Relaxed structures: Cu5Al11

The amount of Pt in Cu5Al11 was varied, by putting it in place of one Cu atom (site 2 of 5) in cells of 32 and 16 atoms. In each cell the atoms and the lattice relaxed.

Pt substituting for Cu (site 2 of 5) in Cu5Al11 (P4mm), 10% Pt, relaxed in r2SCAN:
{"group": "I4mm", "cell": {"a": 5.48, "c": 30.612}, "sites": [["Al", "2a", 0, 0, 0.1836], ["Al", "2a", 0, 0, 0.3125], ["Al", "2a", 0, 0, 0.6837], ["Al", "2a", 0, 0, 0.8112], ["Al", "4b", 0, 0.5, 0.4412], ["Al", "8c", 0.2479, 0.2479, 0.8769], ["Al", "8c", 0.2481, 0.2481, 0.0058], ["Al", "8c", 0.2495, 0.2495, 0.2481], ["Al", "8c", 0.25, 0.25, 0.1188], ["Cu", "2a", 0, 0, 0.0631], ["Cu", "2a", 0, 0, 0.5624], ["Cu", "2a", 0, 0, 0.9413], ["Cu", "4b", 0, 0.5, 0.0617], ["Cu", "4b", 0, 0.5, 0.1841], ["Cu", "4b", 0, 0.5, 0.3142], ["Pt", "2a", 0, 0, 0.4409]]}

Pt substituting for Cu (site 2 of 5) in Cu5Al11 (P4mm), 10% Pt, relaxed in PBEsol:
{"group": "I4mm", "cell": {"a": 5.482, "c": 30.621}, "sites": [["Al", "2a", 0, 0, 0.1834], ["Al", "2a", 0, 0, 0.3125], ["Al", "2a", 0, 0, 0.6835], ["Al", "2a", 0, 0, 0.8112], ["Al", "4b", 0, 0.5, 0.4414], ["Al", "8c", 0.248, 0.248, 0.877], ["Al", "8c", 0.2482, 0.2482, 0.006], ["Al", "8c", 0.2495, 0.2495, 0.2481], ["Al", "8c", 0.2499, 0.2499, 0.6186], ["Cu", "2a", 0, 0, 0.0632], ["Cu", "2a", 0, 0, 0.5624], ["Cu", "2a", 0, 0, 0.9413], ["Cu", "4b", 0, 0.5, 0.0616], ["Cu", "4b", 0, 0.5, 0.1841], ["Cu", "4b", 0, 0.5, 0.3146], ["Pt", "2a", 0, 0, 0.4408]]}

Pt substituting for Cu (site 2 of 5) in Cu5Al11 (P4mm), 10% Pt, relaxed in HSE06:
{"group": "I4mm", "cell": {"a": 5.521, "c": 30.968}, "sites": [["Al", "2a", 0, 0, 0.1836], ["Al", "2a", 0, 0, 0.313], ["Al", "2a", 0, 0, 0.6835], ["Al", "2a", 0, 0, 0.8112], ["Al", "4b", 0, 0.5, 0.4411], ["Al", "8c", 0.2482, 0.2482, 0.005], ["Al", "8c", 0.2483, 0.2483, 0.8774], ["Al", "8c", 0.2494, 0.2494, 0.2483], ["Al", "8c", 0.25, 0.25, 0.6188], ["Cu", "2a", 0, 0, 0.0629], ["Cu", "2a", 0, 0, 0.5619], ["Cu", "2a", 0, 0, 0.9413], ["Cu", "4b", 0, 0.5, 0.0614], ["Cu", "4b", 0, 0.5, 0.1845], ["Cu", "4b", 0, 0.5, 0.3147], ["Pt", "2a", 0, 0, 0.4411]]}

Pt substituting for Cu (site 2 of 5) in Cu5Al11 (P4mm), 20% Pt, relaxed in r2SCAN:
16
Lattice="3.8776 0 0 0 3.8776 0 0 0 15.307" pbc="T T T"
Al 1.939 0 0.182
Al 0 1.939 0.182
Cu 0 0 1.933
Cu 1.939 1.939 1.871
Al 1.939 0 3.641
Al 0 1.939 3.641
Al 0 0 5.618
Cu 1.939 1.939 5.628
Al 1.939 0 7.594
Al 0 1.939 7.594
Al 0 0 9.54
Cu 1.939 1.939 9.668
Al 1.939 0 11.524
Al 0 1.939 11.524
Pt 0 0 13.508
Al 1.939 1.939 13.499

Pt substituting for Cu (site 2 of 5) in Cu5Al11 (P4mm), 20% Pt, relaxed in PBEsol:
16
Lattice="3.8813 0 0 0 3.8813 0 0 0 15.2929" pbc="T T T"
Al 1.941 0 0.186
Al 0 1.941 0.186
Cu 0 0 1.932
Cu 1.941 1.941 1.862
Al 1.941 0 3.629
Al 0 1.941 3.629
Al 0 0 5.605
Cu 1.941 1.941 5.623
Al 1.941 0 7.585
Al 0 1.941 7.585
Al 0 0 9.53
Cu 1.941 1.941 9.679
Al 1.941 0 11.516
Al 0 1.941 11.516
Pt 0 0 13.493
Al 1.941 1.941 13.492

Pt substituting for Cu (site 2 of 5) in Cu5Al11 (P4mm), 20% Pt, relaxed in HSE06:
16
Lattice="3.9069 0 0 0 3.9069 0 0 0 15.4395" pbc="T T T"
Al 1.953 0 0.148
Al 0 1.953 0.148
Cu 0 0 1.933
Cu 1.953 1.953 1.861
Al 1.953 0 3.668
Al 0 1.953 3.668
Al 0 0 5.663
Cu 1.953 1.953 5.681
Al 1.953 0 7.67
Al 0 1.953 7.67
Al 0 0 9.637
Cu 1.953 1.953 9.796
Al 1.953 0 11.646
Al 0 1.953 11.646
Pt 0 0 13.63
Al 1.953 1.953 13.608
